BeCu2SiC2 (P-6m2)

This crystal was derived from BeAg2SiC2 (P-6m2; itself made from LiBC by substitution) by replacing Ag by Cu.

How was it computed?
VASP relaxed the cell in rev-vdW-DF2, with PBE PAW potentials (Be, C, Si, Cu), a 520 eV cutoff, Gaussian smearing of 0.1 eV.

Computing times, on virtual CPUs of a shared server
Method | k-points | One run
rev-vdW-DF2 (VASP) | 17×17×5 | 2.1 min on 1 CPU
One run is the wall time to compute the 6-atom cell from scratch, at fixed geometry with those k-points, plus any analysis of its bands, orbitals and charges, which differs between methods.

A machine-learned potential finds that this structure, once disturbed, distorts and gains at least 203 meV per atom. The density of states is a broadened average over interpolated bands, and can be 20% or more from the value at the Fermi level itself. The formation energy's elemental references include diamond-cubic C.

Where are the atoms?
Hexagonal, P-6m2 (No. 187), with a = 3.112 Å, c = 7.583 Å
Be 1d (1/3, 2/3, 1/2)
C 1b (0, 0, 1/2), 1c (1/3, 2/3, 0)
Si 1a (0, 0, 0)
Cu 2i (2/3, 1/3, 0.310)

What is known of its stability?
In rev-vdW-DF2 it is unstable against its elements.

What does the calculation predict?
Formation energy (eV/atom): rev-vdW-DF2 gives 0.585
Volume per atom (Å³): rev-vdW-DF2 gives 10.60
Density of states at E_F (states/eV per atom): rev-vdW-DF2 gives 0.23

It has no band gap in rev-vdW-DF2, and the states at the Fermi level are mainly Cu d and C p.